Relaxed structures: CdZnO2

One point defect at a time was put into strained CdZnO2: Zn vacancy; Cd vacancy; Zn interstitial. The perfect cell has 36 atoms. Its lattice was held, and the atoms relaxed.

CdZnO2 (Cm), under +3% of biaxial strain in the (10-10) plane (on the ordered crystal's own axes), relaxed in PBE:
{"group": "Cm", "cell": {"a": 5.709, "b": 3.52, "c": 6.12, "beta": 105.73}, "sites": [["Cd", "2a", 0.0075, 0, 0.0104], ["O", "2a", 0.1123, 0.5, 0.842], ["O", "2a", 0.1287, 0, 0.3925], ["Zn", "2a", 0.0015, 0.5, 0.5051]]}

A neutral Zn vacancy in CdZnO2 (Cm), under +3% of biaxial strain in the (10-10) plane (on the ordered crystal's own axes), 36-atom cell, spin-polarized, relaxed in PBE:
35
Lattice="-5.2796 5.9149 -1.0705 -5.2796 -5.9149 1.0705 0 5.7348 7.4905" pbc="T T T"
Cd -7.04 0.078 0.006
Cd -3.596 0.107 0.013
O -3.541 2.378 -0.021
O -7.04 2.229 0.312
Zn -5.296 2.985 0.882
O -5.257 4.968 0.883
O -5.258 -3.537 1.05
Cd -5.203 -5.808 1.083
Zn -7.04 -2.958 1.971
Zn -3.503 -2.93 1.953
O -7.04 -0.981 1.956
O -3.542 -0.947 1.953
Zn -5.276 8.768 2.675
Cd -1.76 -0.006 2.821
O -1.76 2.233 2.818
O -8.789 2.253 2.797
O -5.29 2.253 2.797
Cd -8.78 0.017 2.861
Cd -5.299 0.017 2.861
Zn -7.04 2.881 3.716
Zn -3.524 2.853 3.746
O -3.494 4.819 3.699
O -7.04 4.869 3.704
O -4.885 7.924 4.396
Cd -5.264 5.795 4.608
O -5.305 -1.096 4.769
O -3.915 2.009 5.467
Cd -7.04 -0.041 5.629
O -7.04 2.226 5.635
Cd -3.536 -0.12 5.678
Zn -8.76 2.821 6.587
Zn -5.319 2.821 6.587
O -8.773 4.815 6.58
O -5.306 4.815 6.58
O -1.76 5.314 6.605

A neutral Cd vacancy in CdZnO2 (Cm), under +3% of biaxial strain in the (10-10) plane (on the ordered crystal's own axes), 36-atom cell, spin-polarized, relaxed in PBE:
35
Lattice="-5.2796 5.9149 -1.0705 -5.2796 -5.9149 1.0705 0 5.7348 7.4905" pbc="T T T"
O -7.047 2.289 -0.025
O -3.512 2.289 -0.025
Zn -5.28 2.927 0.89
O -5.28 4.861 0.922
O -5.28 -3.339 1.037
Zn -7.01 -2.943 1.952
Zn -3.549 -2.943 1.952
O -7.053 -0.941 1.955
O -3.506 -0.941 1.955
Cd -8.854 0.015 2.76
Cd -5.28 0.005 2.842
Cd -1.705 0.015 2.76
O -8.799 2.262 2.815
O -5.28 2.254 2.835
O -1.76 2.262 2.815
Zn -7.051 2.91 3.745
Zn -3.509 2.91 3.745
O -7.075 4.907 3.695
O -3.484 4.907 3.695
Cd -5.28 5.831 4.574
O -5.28 8.077 4.598
Zn -5.28 -3.018 4.822
O -5.28 -1.037 4.784
Zn -7.027 8.719 5.543
Zn -3.532 8.719 5.543
O -7.021 2.182 5.662
O -3.538 2.182 5.662
Cd -6.991 -0.06 5.761
Cd -3.568 -0.06 5.761
O -8.712 4.728 6.526
O -1.847 4.728 6.526
Zn -5.28 2.863 6.609
O -5.28 4.867 6.551
Cd -7.079 5.781 7.474
Cd -3.48 5.781 7.474

A neutral Zn interstitial in CdZnO2 (Cm), under +3% of biaxial strain in the (10-10) plane (on the ordered crystal's own axes), 36-atom cell, relaxed in PBE:
37
Lattice="-5.2796 5.9149 -1.0705 -5.2796 -5.9149 1.0705 0 5.7348 7.4905" pbc="T T T"
O -6.701 2.207 -0.211
O -3.412 2.293 -0.081
Zn -7.142 4.082 0.022
O -5.433 4.847 0.83
Zn -5.032 2.795 0.943
O -5.365 -3.622 1.009
Cd -3.588 5.844 1.757
O -3.467 -1.042 1.925
Zn -7.065 -2.94 1.963
O -7.056 -0.965 1.958
Zn -4.012 -2.956 2.222
O -5.237 2.226 2.833
O -1.752 2.326 2.826
Cd -5.31 0.005 2.863
O -8.815 2.192 2.855
Cd -1.76 0.173 3.036
Zn -7.021 2.832 3.727
O -7.051 4.806 3.714
O -3.503 4.856 3.72
Zn -10.553 2.891 3.772
Zn -3.523 2.889 3.761
O -5.187 8.013 4.526
Cd -5.282 5.753 4.626
Cd -1.764 5.793 4.67
O -5.296 -1.059 4.786
Zn -6.965 8.502 5.257
O -7.006 2.125 5.641
O -3.506 2.122 5.644
Cd -3.528 -0.138 5.698
Zn -8.743 2.774 6.533
Zn -5.272 2.771 6.545
O -8.797 4.747 6.576
O -5.295 4.739 6.582
O -1.775 4.66 6.689
Cd -3.621 5.838 7.378
Cd -7.057 5.738 7.475
Cd -5.213 -0.107 8.484
